Crystal record: Mo2Se3Te (Pmc21)

The starting structure is that of MoSe2 (P6_3/mmc), with 1/4 of the Se replaced by Te in one ordered arrangement.

How was it computed?
We optimised the atoms and lattice with plane-wave PBE+D3(BJ) in VASP, keeping the symmetry. We then ran the hybrid HSE06@PBE (GPAW) on the result. For comparison we relaxed it with the machine-learned potential PET-MAD-S 1.6+D3(BJ).

Computing times, on virtual CPUs of a shared server
Method | k-points | One run
PBE+D3(BJ) (VASP) | 8×5×2 | not given
GLLB-SC (GPAW) | 8×5×2 | 5.1 min on 2 CPUs
HSE06@PBE (GPAW) | 5×3×1 | 2.1 min on 2 CPUs
PET-MAD-S 1.6+D3(BJ) | n/a | under 1 s on 1 CPU
One run is the wall time to compute the 12-atom cell from scratch, at fixed geometry with those k-points, plus any analysis of its bands, orbitals and charges, which differs between methods.

Spin-orbit coupling is left out of the properties listed below, though the crystal holds Te.

What does the calculation predict?
Property | Method and value
Band gap (eV) | PBE+D3(BJ) gives 0.67, HSE06@PBE gives 1.07
Formation energy (eV/atom) | PBE+D3(BJ) gives −0.565, PET-MAD-S 1.6+D3(BJ) gives −0.630
Volume per atom (Å³) | PBE+D3(BJ) gives 20.90, PET-MAD-S 1.6+D3(BJ) gives 21.93
Bulk modulus (GPa) | PET-MAD-S 1.6+D3(BJ) gives 42
Harmonic-mean hole mass (m_e) | PBE+D3(BJ) gives 1.08

In PBE+D3(BJ) the gap is indirect; the valence edge is mainly Mo d; the conduction edge is mainly Mo d.

What is known of its stability?
At 0 K, PET-MAD-S 1.6+D3(BJ) finds no imaginary vibration in a supercell of 24 atoms.

Where are the atoms?
data_Mo2Se3Te
_symmetry_space_group_name_H-M 'Pmc21'
_symmetry_Int_Tables_number 26
_cell_length_a 3.333
_cell_length_b 5.759
_cell_length_c 13.066
_cell_angle_alpha 90
_cell_angle_beta 90
_cell_angle_gamma 90
loop_
_atom_site_label
_atom_site_fract_x
_atom_site_fract_y
_atom_site_fract_z
Se1 0.5 0.1661 0.6217
Se2 0 0.3337 0.3745
Se3 0 0.3344 0.1192
Mo1 0.5 0.1715 0.2466
Mo2 0 0.6638 0.2467
Te1 0.5 0.165 0.8912